Crystal record: Cu2Al2GeO6 (C2/m)

This crystal was built from Ag2Al2GeO6 (C2/m) by replacing Ag by Cu.

Quantum ESPRESSO relaxed the cell in PBEsol, with GBRV 1.5 ultrasoft PBEsol pseudopotentials, cutoffs of 50 Ry for the orbitals and 400 Ry for the density, and Gaussian smearing of 0.1 eV. That geometry also served for the hybrid HSE06 (VASP). A copy was also relaxed with the machine-learned potential SevenNet-l3i5.

Computing times, on virtual CPUs of a shared Intel Xeon server
Method | k-points | One run
PBEsol (Quantum ESPRESSO) | 8×8×6 | 3.7 min on 8 CPUs
r2SCAN (VASP) | 8×8×6 | not given
HSE06 (VASP) | 5×5×3 | not given
HSE06+BSE (VASP) | 7×7×5 | not given
SevenNet-l3i5 | n/a | under 1 s on 1 CPU
One run is the wall time to compute the 11-atom cell from scratch, at fixed geometry with those k-points, plus any analysis of its bands, orbitals and charges, which differs between methods. The time of a method with +BSE in its name includes its semilocal bands and screening, but not the run whose gap it borrows.

An atom moved by 1.4 Å as the cell relaxed, so its bonds may not be those that it was built with. The cell's proportions changed by 23% as it relaxed.

Method | Band gap (eV) | Formation energy (eV/atom) | Volume per atom (Å³) | Bulk modulus (GPa)
PBEsol | 1.50 | −1.940 | 10.98 | n/a
HSE06 | 3.04 | n/a | n/a | n/a
SevenNet-l3i5 | n/a | −1.887 | 11.37 | 129

In PBEsol the gap is nearly direct; the valence edge is mainly Cu d. Excitons were added by the Bethe-Salpeter equation (HSE06+BSE, in VASP), on r2SCAN bands moved rigidly to the gap of HSE06. The equation's k-mesh and limited bands can put its refractive index 5% off, or 10% near the absorption edge. HSE06's gap is often 1 to 3 eV too narrow in a wide-gap crystal, and about 1 eV in a thin film, which puts the excitons too low by as much, and an index up to 15% too high. In HSE06+BSE, the mean refractive index at 589 nm is 2.09.

At 0 K, SevenNet-l3i5 finds no imaginary vibration in a supercell of 44 atoms.

data_Cu2Al2GeO6
_symmetry_space_group_name_H-M 'C2/m'
_symmetry_Int_Tables_number 12
_cell_length_a 4.946
_cell_length_b 8.614
_cell_length_c 5.875
_cell_angle_alpha 90
_cell_angle_beta 105.2
_cell_angle_gamma 90
loop_
_atom_site_label
_atom_site_fract_x
_atom_site_fract_y
_atom_site_fract_z
O1 0.1253 0 0.3367
O2 0.1098 0.3301 0.3255
Al1 0 0.1614 0.5
Ge1 0 0.5 0.5
Cu1 0 0.3297 0

Al has 6 O at 1.88 to 1.94 Å; Ge has 6 O at 1.85 to 1.94 Å.